Computed properties of Nb2P3 (Cmcm)

Nb2P3 was derived from Nb2B3 (Cmcm) by replacing B by P.

Method
r2SCAN: meta-GGA DFT (VASP), gave the structure
PBEsol: plane-wave DFT (VASP), relaxed for itself
PET-MAD-S 1.6: machine-learned potential, relaxed for itself

Computing times, on virtual CPUs of a shared AMD EPYC server
Method | k-points | One run
r2SCAN (VASP) | 9×8×8 | not given
PBEsol (VASP) | 9×8×8 | not given
PET-MAD-S 1.6 | n/a | under 1 s on 1 CPU
PBEsol+DMFT (w2dynamics) | 12×8×12 | 33 min on 8 CPUs
One run is the wall time to compute the 10-atom cell from scratch, at fixed geometry with those k-points, plus any analysis of its bands, orbitals and charges, which differs between methods. DMFT's k-points and times are for primitive cells, which can have fewer atoms, and one run covers its bands and all the iterations of its loop.

An atom moved by 1.1 Å as the cell relaxed, so its bonds may not be those that it was built with. The cell's proportions changed by 38% as it relaxed. The formation energy's elemental references include orthorhombic P. The density of states is a broadened average over interpolated bands, and can be 20% or more from the value at the Fermi level itself.

Structure
The crystal is orthorhombic (Cmcm). Its primitive cell in POSCAR format:
Nb2P3
1.0
0 0 -4.1909
-3.1956 0 0
-1.5978 12.0307 0
P Nb
6 4
Direct
0.75 0.6193 0.7614
0.25 0.3807 0.2386
0.75 0.4773 0.0453
0.25 0.5227 0.9547
0.75 0.3075 0.385
0.25 0.6925 0.615
0.75 0.8914 0.2172
0.25 0.1086 0.7828
0.75 0.2022 0.5955
0.25 0.7978 0.4045

Properties
Property | Method and value
Formation energy (eV/atom) | r2SCAN gives −0.573, PBEsol gives −0.634, PET-MAD-S 1.6 gives −0.607
Volume per atom (Å³) | r2SCAN gives 16.11, PBEsol gives 15.66, PET-MAD-S 1.6 gives 15.95
Bulk modulus (GPa) | PET-MAD-S 1.6 gives 148
Density of states at E_F (states/eV per atom) | r2SCAN gives 0.49, PBEsol gives 0.54

It has no band gap in r2SCAN, and the states at the Fermi level are mainly Nb d and P p. Dynamical mean-field theory (PBEsol+DMFT in w2dynamics; U = 3 eV and J = 0.48 eV on Nb d; a static U of 2 eV on P p) describes the paramagnet at 600 K. Such results depend on U and J, and some true Mott insulators stay metals. The paramagnet is a Fermi liquid. It has a mass enhancement of 1.1 and no large unscreened d moment.

Stability
At 0 K, PET-MAD-S 1.6 finds no imaginary vibration in a supercell of 80 atoms.